Relaxed structures from a DFT study of H on N's site in BN (F-43m)

They can include metastable forms and reference structures, such as a clean host or a free molecule. Learned potentials proposed many of the starting structures, and made any amorphous part.

A periodic cell (B64HN63, charge +2), relaxed in r2SCAN:
128
Lattice="-7.2194 0 7.2194 0 7.2194 7.2194 -7.2194 7.2194 0" pbc="T T T"
B -1.832 3.629 1.828
B -3.597 5.394 1.825
B -5.275 7.084 1.948
B -0.153 1.958 1.96
N -2.716 2.708 2.716
N -4.517 4.51 2.716
N -6.319 6.333 2.699
N -8.113 8.124 2.7
B -1.833 1.822 3.639
B -3.618 3.608 3.623
B -0.023 3.629 3.639
B -9.028 5.415 3.616
B -5.405 5.393 3.639
B -1.814 5.412 3.62
B -7.219 7.226 3.631
B -3.596 7.201 3.635
B -5.426 9.017 3.632
N -4.519 2.705 4.521
N -6.323 4.511 4.519
N -2.715 4.51 4.521
N -8.123 6.321 4.513
N -4.516 6.313 4.521
N -9.932 8.122 4.518
N -6.322 8.121 4.52
N -8.132 9.927 4.521
B -3.611 1.812 5.418
B -9.028 3.609 5.421
B -5.413 3.615 5.414
B -1.817 3.607 5.424
B -10.834 5.414 5.421
B -7.224 5.418 5.425
B -3.618 5.409 5.425
B -0.021 5.394 5.402
B -9.026 7.22 5.425
B -5.421 7.217 5.431
B -1.831 7.204 5.402
B -7.226 9.023 5.431
B -3.619 9.022 5.426
B -5.421 10.824 5.425
N -6.324 2.695 6.333
N -8.125 4.508 6.326
N -4.52 4.509 6.324
N -9.933 6.316 6.325
N -6.323 6.317 6.324
N -2.715 6.315 6.321
N -11.743 8.117 6.327
N -8.128 8.122 6.324
N -4.518 8.12 6.323
N -9.935 9.925 6.325
N -6.323 9.925 6.324
N -8.13 11.729 6.322
B -0.145 7.077 7.08
B -5.347 1.871 7.154
B -7.218 3.621 7.228
B -3.608 3.617 7.216
B -9.026 5.416 7.228
B -5.42 5.42 7.227
B -1.83 5.394 7.208
B -10.821 7.222 7.228
B -7.225 7.221 7.229
B -3.624 7.219 7.228
B -9.025 9.023 7.228
B -5.422 9.021 7.23
B -1.826 9.018 7.232
B -7.225 10.82 7.227
B -3.619 10.824 7.228
B -5.427 12.617 7.231
H -13.416 8.205 8.008
N -8.118 2.697 8.13
N -9.933 4.51 8.13
N -6.322 4.511 8.128
N -11.745 6.322 8.127
N -8.128 6.316 8.129
N -4.518 6.317 8.128
N -9.932 8.121 8.128
N -6.323 8.12 8.128
N -2.715 8.122 8.128
N -11.746 9.915 8.132
N -8.128 9.926 8.127
N -4.518 9.925 8.129
N -9.932 11.731 8.129
N -6.323 11.728 8.127
N -8.108 13.556 8.129
B -5.421 3.623 9.024
B -7.224 5.42 9.03
B -3.617 5.418 9.031
B -9.023 7.219 9.031
B -5.422 7.22 9.031
B -1.825 7.228 9.025
B -10.82 9.021 9.026
B -7.224 9.021 9.029
B -3.625 9.022 9.033
B -9.026 10.826 9.031
B -5.42 10.819 9.033
B -7.216 12.621 9.026
N -8.131 4.513 9.935
N -9.933 6.314 9.935
N -6.324 6.316 9.933
N -11.746 8.121 9.924
N -8.127 8.12 9.932
N -4.519 8.121 9.933
N -13.545 9.916 9.925
N -9.934 9.924 9.931
N -6.323 9.925 9.931
N -11.739 11.728 9.93
N -8.122 11.736 9.929
N -9.927 13.541 9.929
B -5.42 5.417 10.832
B -7.225 7.219 10.829
B -3.618 7.22 10.833
B -9.025 9.024 10.832
B -5.421 9.024 10.831
B -10.834 10.829 10.836
B -7.223 10.825 10.833
N -8.13 6.314 11.736
N -9.932 8.121 11.736
N -6.323 8.121 11.735
N -11.74 9.922 11.734
N -8.125 9.923 11.74
N -13.543 11.729 11.737
N -9.932 11.731 11.737
N -11.739 13.536 11.739
B -5.421 7.223 12.625
B -7.219 9.021 12.628
N -9.929 9.924 13.545
N -11.74 11.733 13.545
N -13.544 13.542 13.548
N -8.119 8.118 13.55

A periodic cell (B64HN63), relaxed in r2SCAN:
128
Lattice="-7.2194 0 7.2194 0 7.2194 7.2194 -7.2194 7.2194 0" pbc="T T T"
B -1.779 0.018 1.797
B -3.599 1.806 1.802
B -5.406 3.597 1.807
B -3.579 5.378 1.806
B -5.367 7.027 1.838
N -8.055 8.131 2.638
N -2.693 2.704 2.7
N -4.498 4.488 2.714
N -6.299 6.247 2.743
B -3.603 0.009 3.611
B -5.411 1.805 3.614
B -1.775 1.807 3.583
B -3.6 3.595 3.614
B -9.022 5.422 3.603
B -5.408 5.38 3.631
B -7.2 7.22 3.583
B -3.612 7.208 3.601
N -4.512 2.704 4.52
N -6.315 4.505 4.515
N -2.7 4.508 4.511
N -8.121 6.329 4.495
N -4.506 6.31 4.51
N -9.922 8.126 4.507
N -6.311 8.123 4.493
N -8.113 9.926 4.5
B -5.417 0.016 5.434
B -7.213 1.819 5.416
B -5.419 3.62 5.412
B -10.829 5.422 5.41
B -7.221 5.428 5.402
B -3.604 5.414 5.413
B -9.026 7.225 5.407
B -5.411 7.223 5.404
B -1.802 7.214 5.41
B -10.849 9.026 5.438
B -7.215 9.021 5.402
B -9.023 10.821 5.41
B -7.22 12.621 5.406
N -6.337 2.76 6.296
N -8.133 4.541 6.298
N -4.508 4.52 6.312
N -9.936 6.329 6.312
N -6.315 6.326 6.305
N -2.698 6.318 6.315
N -8.122 8.125 6.309
N -4.507 8.123 6.307
N -9.933 9.927 6.319
N -6.314 9.922 6.307
N -8.118 11.725 6.314
N -11.794 8.13 6.375
B -9.014 1.819 7.219
B -3.614 3.618 7.219
B -7.237 3.654 7.197
B -9.03 5.428 7.213
B -5.412 5.428 7.214
B -10.85 7.22 7.233
B -7.219 7.225 7.212
B -3.602 7.227 7.217
B -9.03 9.022 7.217
B -5.409 9.023 7.213
B -7.215 10.818 7.217
B -9.023 12.625 7.213
B -5.395 12.606 7.223
B -7.254 14.355 7.176
B -5.547 1.931 7.29
N -8.137 2.761 8.095
N -9.916 4.505 8.115
N -6.318 4.538 8.114
N -11.682 6.241 8.129
N -8.124 6.327 8.115
N -4.505 6.328 8.116
N -9.937 8.123 8.119
N -6.315 8.125 8.115
N -2.694 8.128 8.114
N -8.124 9.922 8.118
N -4.505 9.922 8.116
N -11.745 9.96 8.128
N -9.921 11.739 8.12
N -6.311 11.717 8.12
N -8.102 13.533 8.125
H -13.384 7.391 8.246
B -7.146 1.93 8.889
B -9.021 3.62 9.014
B -5.405 3.645 9.03
B -7.219 5.428 9.02
B -3.601 5.431 9.024
B -9.027 7.222 9.022
B -5.41 7.228 9.022
B -10.855 9.018 9.009
B -7.218 9.023 9.023
B -9.03 10.822 9.022
B -7.208 12.606 9.038
N -8.118 4.521 9.922
N -9.921 6.31 9.926
N -6.315 6.329 9.924
N -11.762 8.096 9.887
N -8.123 8.124 9.923
N -4.506 8.127 9.924
N -9.939 9.92 9.917
N -6.315 9.923 9.927
N -13.524 9.961 9.908
N -8.126 11.72 9.922
N -11.724 11.758 9.927
N -9.913 13.552 9.918
B -7.214 3.618 10.82
B -9.018 5.413 10.829
B -5.411 5.431 10.832
B -7.216 7.226 10.829
B -12.642 9.019 10.796
B -9.029 9.024 10.823
B -10.83 10.835 10.82
B -7.22 10.824 10.831
N -8.116 6.319 11.732
N -9.926 8.118 11.724
N -6.317 8.128 11.736
N -11.731 9.922 11.71
N -8.128 9.925 11.728
N -13.53 11.737 11.729
N -9.928 11.738 11.722
N -11.732 13.551 11.736
B -10.829 9.025 12.622
B -12.629 10.822 12.623
B -9.027 10.839 12.625
N -9.921 9.925 13.522
N -11.726 11.72 13.524
N -13.528 13.528 13.544
N -8.094 8.122 13.554
B -10.82 10.822 14.432

A periodic cell (B64HN63, charge -3, atomic moments summing to 0.7 μB), relaxed in r2SCAN:
128
Lattice="-7.2194 0 7.2194 0 7.2194 7.2194 -7.2194 7.2194 0" pbc="T T T"
B -0.063 1.797 1.794
B -1.834 3.611 1.79
B -3.633 5.411 1.793
B -5.451 7.177 1.804
N -2.736 2.709 2.707
N -4.536 4.51 2.708
N -6.346 6.284 2.739
N -8.183 8.124 2.734
B -1.832 1.791 3.61
B -3.635 3.611 3.608
B -0.016 3.612 3.608
B -5.456 5.414 3.611
B -1.821 5.428 3.62
B -7.253 7.219 3.589
B -3.639 7.234 3.61
B -5.449 9.02 3.587
N -4.537 2.712 4.505
N -6.346 4.514 4.509
N -2.729 4.519 4.514
N -8.155 6.313 4.511
N -4.538 6.318 4.514
N -9.955 8.121 4.511
N -6.348 8.121 4.508
N -8.148 9.931 4.514
B -3.633 1.797 5.409
B -5.455 3.616 5.41
B -1.82 3.623 5.425
B -7.254 5.411 5.409
B -3.626 5.429 5.425
B -0.003 5.449 5.446
B -9.055 7.214 5.408
B -5.44 7.223 5.409
B -7.246 9.026 5.408
B -3.635 9.03 5.407
B -5.439 10.831 5.407
N -6.344 2.743 6.277
N -8.155 4.515 6.308
N -4.537 4.52 6.314
N -9.953 6.314 6.31
N -6.346 6.318 6.313
N -2.729 6.328 6.323
N -11.726 8.124 6.276
N -8.151 8.122 6.314
N -4.541 8.124 6.314
N -9.948 9.932 6.313
N -6.344 9.927 6.314
N -8.14 11.742 6.325
B -5.452 1.805 7.172
B -7.25 3.589 7.215
B -3.639 3.611 7.231
B -9.055 5.41 7.212
B -5.441 5.411 7.22
H -13.914 7.172 7.166
B -10.875 7.22 7.216
B -7.249 7.218 7.216
B -3.619 7.223 7.222
B -9.058 9.028 7.22
B -5.439 9.027 7.216
B -7.245 10.846 7.222
B -3.634 10.828 7.205
B -9.018 12.675 7.261
N -8.183 2.741 8.118
N -9.952 4.513 8.117
N -6.347 4.51 8.116
N -11.726 6.282 8.119
N -8.151 6.318 8.117
N -4.541 6.317 8.121
B -13.564 8.115 8.112
N -9.956 8.122 8.119
N -6.346 8.122 8.118
N -2.734 8.121 8.117
N -11.749 9.941 8.111
N -8.152 9.927 8.121
N -4.54 9.927 8.117
N -9.968 11.721 8.121
N -6.344 11.732 8.117
N -8.218 13.465 8.209
B -5.45 3.589 9.019
B -7.245 5.41 9.024
B -3.635 5.408 9.029
B -9.057 7.222 9.027
B -5.439 7.218 9.025
B -10.882 9.02 9.018
B -7.25 9.029 9.027
B -3.625 9.019 9.015
B -9.063 10.834 9.029
B -5.446 10.839 9.019
B -7.277 12.663 9.013
B -9.021 14.414 9.006
N -8.15 4.519 9.926
N -9.949 6.317 9.927
N -6.344 6.317 9.921
N -11.748 8.113 9.939
N -8.151 8.125 9.924
N -4.538 8.122 9.922
N -13.575 9.941 9.938
N -9.963 9.922 9.92
N -6.345 9.928 9.922
N -11.767 11.727 9.922
N -8.157 11.711 9.939
N -9.976 13.532 9.939
B -5.441 5.409 10.829
B -7.244 7.225 10.843
B -3.635 7.207 10.827
B -9.061 9.03 10.833
B -5.446 9.021 10.834
B -10.864 10.825 10.822
B -7.262 10.832 10.828
B -9.06 12.628 10.821
N -8.139 6.329 11.736
N -9.968 8.127 11.717
N -6.343 8.122 11.728
N -11.766 9.926 11.722
N -8.156 9.944 11.708
N -13.564 11.729 11.726
N -9.961 11.728 11.724
N -11.748 13.53 11.713
B -5.434 7.204 12.638
B -9.059 10.824 12.627
B -10.857 12.628 12.627
B -9.018 7.264 12.671
B -7.276 9.014 12.66
N -8.219 8.213 13.459
N -9.975 9.943 13.527
N -11.747 11.717 13.528
N -13.475 13.482 13.478
B -9.018 9.006 14.411
B -12.654 12.641 14.421

A periodic cell (B64HN63, charge -3, atomic moments summing to 0.8 μB), relaxed in r2SCAN:
128
Lattice="-7.2194 0 7.2194 0 7.2194 7.2194 -7.2194 7.2194 0" pbc="T T T"
B -3.6 1.8 1.804
B -5.411 3.612 1.804
B -7.208 5.433 1.797
B -8.997 7.222 1.796
N -2.708 2.704 2.706
N -4.507 4.503 2.705
N -6.303 6.3 2.717
N -8.13 8.126 2.717
B -5.412 1.798 3.624
B -7.219 3.613 3.609
B -3.618 3.594 3.618
B -9.015 5.416 3.602
B -5.423 5.411 3.607
B -10.817 7.211 3.609
B -7.209 7.221 3.587
B -9.019 9.008 3.607
N -4.516 2.694 4.516
N -6.316 4.52 4.497
N -2.708 4.502 4.513
N -8.114 6.317 4.501
N -4.507 6.31 4.513
N -9.91 8.114 4.495
N -6.31 8.12 4.506
N -8.12 9.923 4.513
B -7.208 1.826 5.431
B -9.016 3.613 5.406
B -5.449 3.574 5.443
B -10.817 5.415 5.406
B -7.219 5.409 5.405
B -3.618 5.398 5.423
B -12.604 7.224 5.433
B -9.022 7.211 5.406
B -5.411 7.214 5.407
B -10.858 8.98 5.445
B -7.216 9.019 5.407
B -9.032 10.813 5.424
N -6.404 2.775 6.241
N -11.658 8.026 6.241
N -8.132 4.527 6.305
N -4.517 4.499 6.322
N -9.903 6.298 6.306
N -6.312 6.314 6.312
N -2.709 6.31 6.312
N -8.116 8.118 6.312
N -4.507 8.12 6.313
N -9.932 9.914 6.321
N -6.311 9.923 6.313
N -8.12 11.722 6.312
B -9 1.804 7.215
B -10.82 3.61 7.211
B -7.205 3.583 7.194
B -12.626 5.431 7.214
B -9.02 5.411 7.203
B -5.412 5.393 7.22
B -10.85 7.227 7.193
B -7.217 7.213 7.213
B -3.6 7.214 7.219
B -9.038 9.018 7.219
B -5.409 9.022 7.216
B -7.217 10.83 7.219
B -9.018 12.631 7.228
H -12.851 8.865 7.286
B -10.859 10.79 7.257
N -8.148 2.738 8.117
N -9.922 4.508 8.115
N -6.31 4.508 8.116
N -11.693 6.281 8.117
N -8.116 6.315 8.116
N -4.506 6.314 8.118
B -13.536 8.112 8.126
N -9.923 8.12 8.117
N -6.312 8.118 8.117
N -2.701 8.12 8.116
N -8.117 9.924 8.118
N -4.507 9.923 8.116
N -9.909 11.741 8.121
N -6.31 11.73 8.115
N -8.128 13.52 8.109
N -11.66 9.991 8.209
B -7.211 1.843 9.022
B -9.022 3.609 9.008
B -10.822 5.409 9.008
B -7.209 5.401 9.015
B -12.589 7.218 9.023
B -9.03 7.221 9.015
B -5.406 7.213 9.024
B -10.851 9.045 9.012
B -7.218 9.024 9.024
B -12.604 10.8 9.012
B -9.022 10.832 9.027
B -10.817 12.628 9.027
N -8.119 4.511 9.924
N -9.919 6.311 9.925
N -6.311 6.314 9.92
N -8.116 8.119 9.92
N -4.506 8.118 9.921
N -9.903 9.929 9.938
N -6.312 9.924 9.921
N -11.72 11.748 9.938
N -8.113 11.736 9.918
N -9.914 13.537 9.918
N -11.692 8.118 9.956
N -13.532 9.958 9.956
B -9.02 5.41 10.826
B -10.822 7.229 10.83
B -7.209 7.221 10.834
B -12.625 9.024 10.809
B -9.02 9.034 10.825
B -14.421 10.828 10.829
B -10.818 10.832 10.822
B -12.616 12.63 10.826
N -8.119 6.311 11.723
N -9.921 8.12 11.728
N -6.312 8.119 11.726
N -11.721 9.928 11.73
N -8.132 9.93 11.708
N -13.53 11.728 11.728
N -9.918 11.732 11.723
N -11.72 13.517 11.708
B -9.023 7.227 12.627
B -10.821 9.025 12.627
B -12.624 10.829 12.627
B -14.422 12.627 12.627
N -8.149 8.118 13.495
N -9.924 9.927 13.527
N -11.722 11.726 13.527
N -13.532 13.5 13.495
B -7.21 7.219 14.388

A periodic cell (B64HN63, charge -2), relaxed in r2SCAN:
128
Lattice="-7.2194 0 7.2194 0 7.2194 7.2194 -7.2194 7.2194 0" pbc="T T T"
B -0.095 1.823 1.823
B -1.838 3.619 1.796
B -3.63 5.41 1.801
B -5.45 7.151 1.815
N -2.736 2.714 2.71
N -4.535 4.511 2.711
N -6.342 6.279 2.745
N -8.187 8.129 2.744
B -1.838 1.799 3.618
B -3.634 3.614 3.61
B -0.023 3.612 3.61
B -5.449 5.411 3.62
B -1.825 5.428 3.62
B -7.251 7.22 3.6
B -3.636 7.23 3.615
B -5.449 9.021 3.596
N -4.535 2.715 4.506
N -6.343 4.516 4.513
N -2.728 4.521 4.517
N -8.154 6.316 4.514
N -4.534 6.32 4.52
N -9.955 8.125 4.512
N -6.346 8.123 4.512
N -8.15 9.935 4.519
B -3.629 1.803 5.407
B -5.449 3.622 5.408
B -1.824 3.623 5.426
B -7.251 5.414 5.413
B -3.621 5.431 5.428
B -0.012 5.412 5.408
B -9.054 7.218 5.412
B -5.438 7.224 5.414
B -7.246 9.027 5.412
B -3.632 9.03 5.412
B -5.438 10.827 5.41
N -6.343 2.748 6.274
N -8.153 4.517 6.312
N -4.533 4.523 6.316
N -9.954 6.316 6.312
N -6.344 6.319 6.316
N -2.719 6.332 6.328
N -11.729 8.126 6.274
N -8.15 8.123 6.317
N -4.537 8.126 6.317
N -9.95 9.934 6.316
N -6.343 9.928 6.315
N -8.135 11.742 6.323
B -5.454 1.811 7.142
B -7.25 3.6 7.218
B -3.637 3.615 7.227
B -9.055 5.413 7.216
B -5.438 5.415 7.221
B -10.869 7.219 7.217
B -7.247 7.22 7.219
B -3.617 7.226 7.225
B -9.056 9.029 7.22
B -5.437 9.028 7.219
B -7.243 10.84 7.225
B -3.632 10.829 7.211
B -5.427 12.629 7.223
B -9.011 12.678 7.258
N -8.186 2.747 8.125
N -9.955 4.516 8.12
N -6.345 4.515 8.119
N -11.729 6.28 8.123
N -8.15 6.32 8.119
N -4.537 6.32 8.122
N -9.958 8.123 8.118
N -6.343 8.124 8.12
N -2.728 8.124 8.121
N -11.758 9.933 8.112
N -8.15 9.927 8.122
N -4.537 9.929 8.12
N -9.959 11.728 8.124
N -6.341 11.732 8.122
B -13.53 8.182 8.181
N -8.173 13.498 8.197
B -5.45 3.597 9.02
B -7.246 5.413 9.024
B -3.632 5.414 9.028
B -9.056 7.222 9.026
B -5.437 7.221 9.025
B -10.877 9.02 9.019
B -7.246 9.03 9.027
B -3.624 9.023 9.02
B -9.058 10.835 9.029
B -5.442 10.835 9.024
B -7.269 12.656 9.026
B -9.019 14.423 9.014
N -8.15 4.523 9.93
N -9.949 6.32 9.93
N -6.342 6.319 9.922
N -11.756 8.115 9.932
N -8.15 8.126 9.923
N -4.537 8.124 9.923
N -13.574 9.943 9.94
N -9.961 9.924 9.92
N -6.343 9.93 9.926
N -11.764 11.729 9.922
N -8.154 11.716 9.94
N -9.968 13.535 9.938
B -5.438 5.412 10.825
B -7.242 7.227 10.836
B -3.633 7.214 10.826
B -9.057 9.031 10.833
B -5.442 9.027 10.832
B -10.861 10.826 10.824
B -7.258 10.833 10.831
B -9.057 12.631 10.826
N -8.135 6.327 11.736
N -9.959 8.128 11.724
N -6.341 8.125 11.726
N -11.763 9.926 11.726
N -8.154 9.943 11.713
N -13.561 11.729 11.725
N -9.961 11.731 11.727
N -11.753 13.534 11.719
B -5.424 7.225 12.621
B -9.057 10.827 12.63
B -10.857 12.631 12.629
B -9.014 7.262 12.673
B -7.27 9.027 12.653
N -8.177 8.2 13.49
N -9.967 9.941 13.531
N -11.755 11.724 13.53
N -13.496 13.49 13.483
H -14.182 14.07 14.033
B -9.018 9.012 14.421

A periodic cell (B64HN63, charge -1, atomic moments summing to 0.8 μB), relaxed in r2SCAN:
128
Lattice="-7.2194 0 7.2194 0 7.2194 7.2194 -7.2194 7.2194 0" pbc="T T T"
B -0.13 1.845 1.822
B -1.848 3.633 1.805
B -3.626 5.409 1.804
B -5.418 7.143 1.787
N -2.741 2.72 2.716
N -4.536 4.516 2.712
N -6.341 6.299 2.728
N -8.196 8.137 2.754
B -1.846 1.81 3.63
B -3.636 3.617 3.615
B -0.029 3.612 3.608
B -5.44 5.416 3.621
B -1.825 5.43 3.623
B -7.255 7.227 3.608
B -3.635 7.224 3.614
B -5.456 9.021 3.591
N -4.537 2.715 4.515
N -6.341 4.517 4.516
N -2.729 4.524 4.52
N -8.152 6.317 4.512
N -4.533 6.322 4.519
N -9.961 8.126 4.52
N -6.346 8.124 4.51
N -8.153 9.938 4.523
B -3.63 1.808 5.411
B -5.441 3.622 5.415
B -1.825 3.626 5.428
B -7.249 5.418 5.415
B -3.619 5.432 5.428
B -0.009 5.4 5.397
B -9.051 7.22 5.414
B -5.437 7.227 5.416
B -7.247 9.029 5.414
B -3.633 9.029 5.411
B -5.437 10.822 5.405
N -6.345 2.728 6.302
N -8.151 4.517 6.312
N -4.533 4.523 6.319
N -9.951 6.315 6.31
N -6.342 6.321 6.316
N -2.713 6.334 6.33
N -11.74 8.116 6.292
N -8.148 8.124 6.317
N -4.535 8.127 6.318
N -9.952 9.934 6.32
N -6.342 9.928 6.315
N -8.133 11.745 6.324
B -5.423 1.807 7.149
B -7.258 3.612 7.226
B -3.633 3.618 7.221
B -9.052 5.415 7.217
B -5.438 5.42 7.225
B -1.785 5.465 7.247
B -10.853 7.213 7.215
B -7.244 7.222 7.22
B -3.618 7.231 7.228
B -9.051 9.029 7.221
B -5.436 9.029 7.22
B -7.24 10.838 7.225
B -3.633 10.828 7.213
B -5.421 12.613 7.212
N -8.201 2.763 8.129
N -9.959 4.522 8.121
N -6.346 4.516 8.12
N -11.729 6.283 8.113
N -8.149 6.321 8.12
N -4.535 6.323 8.123
B -13.724 8.082 8.124
N -9.954 8.121 8.118
N -6.341 8.125 8.12
N -2.728 8.131 8.127
N -11.771 9.915 8.116
N -8.147 9.929 8.122
N -4.537 9.931 8.121
N -9.951 11.734 8.126
N -6.338 11.734 8.121
N -8.148 13.529 8.205
B -5.457 3.599 9.022
B -7.247 5.418 9.027
B -3.633 5.416 9.028
B -9.05 7.223 9.027
B -5.437 7.223 9.026
B -1.813 7.218 9.029
B -10.868 9.017 9.019
B -7.243 9.029 9.027
B -3.629 9.029 9.025
B -9.051 10.834 9.028
B -5.44 10.834 9.026
B -7.256 12.65 9.033
N -8.154 4.527 9.933
N -9.95 6.323 9.93
N -6.341 6.32 9.924
N -11.769 8.113 9.91
N -8.146 8.126 9.924
N -4.537 8.126 9.926
N -13.584 9.936 9.929
N -9.958 9.922 9.918
N -6.34 9.931 9.927
N -11.762 11.725 9.918
N -8.148 11.721 9.938
N -9.964 13.538 9.935
B -5.437 5.409 10.82
B -7.241 7.227 10.836
B -3.633 7.217 10.826
B -9.052 9.03 10.832
B -5.441 9.027 10.833
B -10.859 10.824 10.821
B -7.25 10.833 10.831
B -9.055 12.633 10.825
N -8.133 6.328 11.74
N -9.954 8.129 11.727
N -6.338 8.125 11.73
N -11.762 9.922 11.718
N -8.149 9.942 11.717
N -13.56 11.721 11.717
N -9.956 11.73 11.725
N -11.747 13.532 11.714
B -5.421 7.213 12.609
B -7.261 9.031 12.648
B -9.055 10.828 12.63
B -10.852 12.628 12.626
B -9.009 7.254 12.676
N -8.156 8.205 13.516
N -9.965 9.939 13.531
N -11.748 11.718 13.526
N -13.483 13.469 13.464
H -14.158 14.043 14.012
B -9.031 9.028 14.429
